CrMo2P3 (P-62m)

CrMo2P3 was modelled from WMo2P3 (P-62m; itself made from MoP by substitution) by rearranging the Mo and W atoms into a pattern of space group P-62m, then replacing W by Cr.

Method
VASP relaxed the cell in r2SCAN, with PBE PAW potentials (P, Cr, Mo_sv), a 500 eV cutoff, Gaussian smearing of 0.1 eV. That geometry also served for LDA (GPAW). A copy was also relaxed with PBEsol (VASP) and the machine-learned potential PET-OMat-S.

Computing times, on virtual CPUs of a shared Intel Xeon server
Method | k-points | One run
r2SCAN (VASP) | 7×7×5 | not given
r2SCAN (GPAW) | 7×7×5 | 6.8 min on 8 CPUs
PBEsol (VASP) | 7×7×5 | not given
LDA (GPAW) | 7×7×5 | 9.1 min on 2 CPUs
rSCAN (VASP) | 7×7×5 | not given
PET-OMat-S | n/a | under 1 s on 1 CPU
One run is the wall time to compute the 12-atom cell from scratch, at fixed geometry with those k-points, plus any analysis of its bands, orbitals and charges, which differs between methods.

The properties listed below are for a state with no moment on Cr. The formation energy's elemental references include orthorhombic P. The density of states is a broadened average over interpolated bands, and can be 20% or more from the value at the Fermi level itself.

Structure
The crystal is hexagonal (P-62m). Its primitive cell in extended XYZ format, in Å:
12
Lattice="2.7619 0 4.7838 2.7619 0 -4.7838 0 6.2311 0" pbc="T T T"
P 1.826 1.614 0.034
P 1.826 4.617 0.034
P 1.885 1.614 3.189
P 1.885 4.617 3.189
P 4.588 1.614 1.56
P 4.588 4.617 1.56
Mo 2.766 0 -1.595
Mo 2.766 3.116 -1.595
Mo 2.766 0 1.595
Mo 0.004 0 0
Cr 2.766 3.116 1.595
Cr 0.004 3.116 0

Properties
Property | Method and value
Formation energy (eV/atom) | r2SCAN gives −0.569, PBEsol gives −0.686, PET-OMat-S gives −0.601
Volume per atom (Å³) | r2SCAN gives 13.72, PBEsol gives 13.45, PET-OMat-S gives 13.80
Bulk modulus (GPa) | PET-OMat-S gives 203
Density of states within 0.4 eV of E_F (states/eV per atom) | r2SCAN gives 0.46, PBEsol gives 0.49, LDA gives 0.52

It has no band gap in r2SCAN, and the states at the Fermi level are mainly Mo d and Cr d.

Stability
At 0 K, PET-OMat-S finds no imaginary vibration at the zone centre.